Computed properties of La3Cu2Zn7 (C2/m)

The starting structure is a calculated one from the Alexandria database (agm005616101).

How was it computed?
r2SCAN: meta-GGA DFT (our DFT code), gave the structure
HSE06: hybrid DFT (our DFT code), at the r2SCAN geometry
PBEsol: plane-wave DFT (our DFT code), relaxed for itself

Computing times, on virtual CPUs of a shared AMD EPYC server
Method | k-points | One run
r2SCAN (our DFT code) | 7×7×4 | 1.8 min on 1 CPU
r2SCAN (VASP) | 7×7×4 | not given
PBEsol (our DFT code) | 7×7×4 | 79 s on 1 CPU
r2SCAN+SOC (our DFT code) | 7×7×4 | 90 s on 4 CPUs
HSE06 (our DFT code) | 7×7×4 | 2.2 min on 8 CPUs
HSE12s (our DFT code) | 7×7×4 | 75 s on 8 CPUs
One run is the wall time to compute the 12-atom cell from scratch, at fixed geometry with those k-points, plus any analysis of its bands, orbitals and charges, which differs between methods.

To within 0.02 Å, the relaxed crystal has the higher symmetry R-3m. In a test of crystals so near a higher symmetry, about one in twenty had stopped over 1 meV per atom short of its minimum. HSE06 tends to make a metal's bands too wide and its moments too large, so a GGA is often nearer to measurement. The density of states is a broadened average over interpolated bands, and can be 20% or more from the value at the Fermi level itself.

Where are the atoms?
{"space_group": "C2/m (No. 12)", "abc_angstrom": [9.469, 5.465, 9.299], "angles": [90, 109.91, 90], "sites": [["Cu", "4i", 0.3338, 0, 0.0022], ["Zn", "2d", 0, 0.5, 0.5], ["Zn", "4i", 0.5768, 0, 0.231], ["Zn", "8j", 0.3277, 0.2493, 0.2315], ["La", "2a", 0, 0, 0], ["La", "4i", 0.1472, 0, 0.4413]]}

What is known of its stability?
At 0 K, PBEsol finds no imaginary vibration at the zone centre.

What does the calculation predict?
Formation energy (eV/atom): r2SCAN gives −0.298, PBEsol gives −0.276
Volume per atom (Å³): r2SCAN gives 18.85, PBEsol gives 18.22
Bulk modulus (GPa): PBEsol gives 78
Density of states within 0.4 eV of E_F (states/eV per atom): r2SCAN gives 0.59, HSE06 gives 0.50, PBEsol gives 0.62
Shear modulus (GPa): PBEsol gives 27
Debye temperature from elasticity (K): PBEsol gives 237

It has no band gap in r2SCAN, and the states at the Fermi level are mainly La d and Zn p. It has none in HSE06 or HSE12s either.